Relaxed structures: LiRuIn2

One point defect at a time was put into LiRuIn2: Li vacancy; Ru vacancy. The perfect cell has 32 atoms. Its lattice was held, and the atoms relaxed.

A neutral Li vacancy in LiRuIn2 (Fm-3m), 32-atom cell, relaxed in PBEsol:
{"group": "Fm-3m", "cell": {"a": 12.853}, "sites": [["In", "32f", 0.1202, 0.1202, 0.1202], ["In", "32f", 0.1268, 0.1268, 0.3732], ["Li", "4b", 0, 0, 0.5], ["Li", "24d", 0, 0.25, 0.25], ["Ru", "8c", 0.25, 0.25, 0.25], ["Ru", "24e", 0, 0, 0.2554]]}

A neutral Ru vacancy in LiRuIn2 (Fm-3m), 32-atom cell, relaxed in PBEsol:
{"group": "Fm-3m", "cell": {"a": 12.853}, "sites": [["In", "32f", 0.1241, 0.1241, 0.1241], ["In", "32f", 0.1255, 0.1255, 0.3745], ["Li", "8c", 0.25, 0.25, 0.25], ["Li", "24e", 0, 0, 0.2546], ["Ru", "4b", 0, 0, 0.5], ["Ru", "24d", 0, 0.25, 0.25]]}
